Relaxed structures: MgHfRhGa

In MgHfRhGa, every Rh atom was replaced by Co or Ir. Each began in the structure of MgHfRhGa, and the atoms and the lattice relaxed within its symmetry.

MgHfRhGa (F-43m), relaxed in LDA (GPAW):
{"group": "F-43m", "cell": {"a": 6.356}, "sites": [["Ga", "4d", 0.25, 0.25, 0.75], ["Hf", "4b", 0, 0, 0.5], ["Mg", "4a", 0, 0, 0], ["Rh", "4c", 0.25, 0.25, 0.25]]}

MgHfRhGa (F-43m), relaxed in revTPSS (VASP):
{"group": "F-43m", "cell": {"a": 6.41}, "sites": [["Ga", "4d", 0.25, 0.25, 0.75], ["Hf", "4b", 0, 0, 0.5], ["Mg", "4a", 0, 0, 0], ["Rh", "4c", 0.25, 0.25, 0.25]]}

MgHfRhGa (F-43m), relaxed in r2SCAN-L (VASP):
{"group": "F-43m", "cell": {"a": 6.448}, "sites": [["Ga", "4d", 0.25, 0.25, 0.75], ["Hf", "4b", 0, 0, 0.5], ["Mg", "4a", 0, 0, 0], ["Rh", "4c", 0.25, 0.25, 0.25]]}

MgHfRhGa (F-43m), relaxed in N12-SX (VASP):
{"group": "F-43m", "cell": {"a": 6.439}, "sites": [["Ga", "4d", 0.25, 0.25, 0.75], ["Hf", "4b", 0, 0, 0.5], ["Mg", "4a", 0, 0, 0], ["Rh", "4c", 0.25, 0.25, 0.25]]}

MgHfRhGa (F-43m), relaxed in vdW-DF2 (SIESTA):
{"group": "F-43m", "cell": {"a": 6.627}, "sites": [["Ga", "4d", 0.25, 0.25, 0.75], ["Hf", "4b", 0, 0, 0.5], ["Mg", "4a", 0, 0, 0], ["Rh", "4c", 0.25, 0.25, 0.25]]}

MgHfCoGa (F-43m), relaxed in PBEsol (our DFT code):
{"group": "F-43m", "cell": {"a": 6.281}, "sites": [["Co", "4c", 0.25, 0.25, 0.25], ["Ga", "4d", 0.25, 0.25, 0.75], ["Hf", "4b", 0, 0, 0.5], ["Mg", "4a", 0, 0, 0]]}

MgHfCoGa (F-43m), relaxed in LDA (GPAW):
{"group": "F-43m", "cell": {"a": 6.22}, "sites": [["Co", "4c", 0.25, 0.25, 0.25], ["Ga", "4d", 0.25, 0.25, 0.75], ["Hf", "4b", 0, 0, 0.5], ["Mg", "4a", 0, 0, 0]]}

MgHfCoGa (F-43m), relaxed in revTPSS (VASP):
{"group": "F-43m", "cell": {"a": 6.277}, "sites": [["Co", "4c", 0.25, 0.25, 0.25], ["Ga", "4d", 0.25, 0.25, 0.75], ["Hf", "4b", 0, 0, 0.5], ["Mg", "4a", 0, 0, 0]]}

MgHfCoGa (F-43m), relaxed in r2SCAN-L (VASP):
{"group": "F-43m", "cell": {"a": 6.308}, "sites": [["Co", "4c", 0.25, 0.25, 0.25], ["Ga", "4d", 0.25, 0.25, 0.75], ["Hf", "4b", 0, 0, 0.5], ["Mg", "4a", 0, 0, 0]]}

MgHfCoGa (F-43m), relaxed in HSE06 (our DFT code) (doubtful: a missing or small moment may come from starting with too little spin, or none):
{"group": "F-43m", "cell": {"a": 6.307}, "sites": [["Co", "4c", 0.25, 0.25, 0.25], ["Ga", "4d", 0.25, 0.25, 0.75], ["Hf", "4b", 0, 0, 0.5], ["Mg", "4a", 0, 0, 0]]}

MgHfCoGa (F-43m), relaxed in vdW-DF2 (SIESTA):
{"group": "F-43m", "cell": {"a": 6.475}, "sites": [["Co", "4c", 0.25, 0.25, 0.25], ["Ga", "4d", 0.25, 0.25, 0.75], ["Hf", "4b", 0, 0, 0.5], ["Mg", "4a", 0, 0, 0]]}

MgHfIrGa (F-43m), relaxed in r2SCAN (our DFT code):
{"group": "F-43m", "cell": {"a": 6.439}, "sites": [["Ga", "4d", 0.25, 0.25, 0.75], ["Hf", "4b", 0, 0, 0.5], ["Ir", "4c", 0.25, 0.25, 0.25], ["Mg", "4a", 0, 0, 0]]}

MgHfIrGa (F-43m), relaxed in PBEsol (our DFT code):
{"group": "F-43m", "cell": {"a": 6.412}, "sites": [["Ga", "4d", 0.25, 0.25, 0.75], ["Hf", "4b", 0, 0, 0.5], ["Ir", "4c", 0.25, 0.25, 0.25], ["Mg", "4a", 0, 0, 0]]}

MgHfIrGa (F-43m), relaxed in LDA (GPAW):
{"group": "F-43m", "cell": {"a": 6.356}, "sites": [["Ga", "4d", 0.25, 0.25, 0.75], ["Hf", "4b", 0, 0, 0.5], ["Ir", "4c", 0.25, 0.25, 0.25], ["Mg", "4a", 0, 0, 0]]}

MgHfIrGa (F-43m), relaxed in revTPSS (VASP):
{"group": "F-43m", "cell": {"a": 6.408}, "sites": [["Ga", "4d", 0.25, 0.25, 0.75], ["Hf", "4b", 0, 0, 0.5], ["Ir", "4c", 0.25, 0.25, 0.25], ["Mg", "4a", 0, 0, 0]]}

MgHfIrGa (F-43m), relaxed in r2SCAN-L (VASP):
{"group": "F-43m", "cell": {"a": 6.447}, "sites": [["Ga", "4d", 0.25, 0.25, 0.75], ["Hf", "4b", 0, 0, 0.5], ["Ir", "4c", 0.25, 0.25, 0.25], ["Mg", "4a", 0, 0, 0]]}

MgHfIrGa (F-43m), relaxed in N12-SX (VASP):
{"group": "F-43m", "cell": {"a": 6.44}, "sites": [["Ga", "4d", 0.25, 0.25, 0.75], ["Hf", "4b", 0, 0, 0.5], ["Ir", "4c", 0.25, 0.25, 0.25], ["Mg", "4a", 0, 0, 0]]}

MgHfIrGa (F-43m), relaxed in HSE06 (our DFT code):
{"group": "F-43m", "cell": {"a": 6.441}, "sites": [["Ga", "4d", 0.25, 0.25, 0.75], ["Hf", "4b", 0, 0, 0.5], ["Ir", "4c", 0.25, 0.25, 0.25], ["Mg", "4a", 0, 0, 0]]}

MgHfIrGa (F-43m), relaxed in vdW-DF2 (SIESTA):
{"group": "F-43m", "cell": {"a": 6.616}, "sites": [["Ga", "4d", 0.25, 0.25, 0.75], ["Hf", "4b", 0, 0, 0.5], ["Ir", "4c", 0.25, 0.25, 0.25], ["Mg", "4a", 0, 0, 0]]}

MgHfCoGa (F-43m), held on the lattice of MgHfRhGa, spin-polarized, relaxed in r2SCAN (our DFT code):
{"group": "F-43m", "cell": {"a": 6.442}, "sites": [["Co", "4c", 0.25, 0.25, 0.25], ["Ga", "4d", 0.25, 0.25, 0.75], ["Hf", "4b", 0, 0, 0.5], ["Mg", "4a", 0, 0, 0]]}

MgHfCoGa (F-43m), held on the lattice of MgHfRhGa, spin-polarized, relaxed in PBEsol (our DFT code):
{"group": "F-43m", "cell": {"a": 6.411}, "sites": [["Co", "4c", 0.25, 0.25, 0.25], ["Ga", "4d", 0.25, 0.25, 0.75], ["Hf", "4b", 0, 0, 0.5], ["Mg", "4a", 0, 0, 0]]}

MgHfCoGa (F-43m), held on the lattice of MgHfRhGa, spin-polarized, relaxed in LDA (GPAW):
{"group": "F-43m", "cell": {"a": 6.357}, "sites": [["Co", "4c", 0.25, 0.25, 0.25], ["Ga", "4d", 0.25, 0.25, 0.75], ["Hf", "4b", 0, 0, 0.5], ["Mg", "4a", 0, 0, 0]]}

MgHfCoGa (F-43m), held on the lattice of MgHfRhGa, spin-polarized, relaxed in revTPSS (VASP):
{"group": "F-43m", "cell": {"a": 6.41}, "sites": [["Co", "4c", 0.25, 0.25, 0.25], ["Ga", "4d", 0.25, 0.25, 0.75], ["Hf", "4b", 0, 0, 0.5], ["Mg", "4a", 0, 0, 0]]}

MgHfCoGa (F-43m), held on the lattice of MgHfRhGa, spin-polarized, relaxed in HSE06 (our DFT code):
{"group": "F-43m", "cell": {"a": 6.448}, "sites": [["Co", "4c", 0.25, 0.25, 0.25], ["Ga", "4d", 0.25, 0.25, 0.75], ["Hf", "4b", 0, 0, 0.5], ["Mg", "4a", 0, 0, 0]]}

MgHfCoGa (F-43m), held on the lattice of MgHfRhGa, spin-polarized, relaxed in vdW-DF2 (SIESTA):
{"group": "F-43m", "cell": {"a": 6.626}, "sites": [["Co", "4c", 0.25, 0.25, 0.25], ["Ga", "4d", 0.25, 0.25, 0.75], ["Hf", "4b", 0, 0, 0.5], ["Mg", "4a", 0, 0, 0]]}
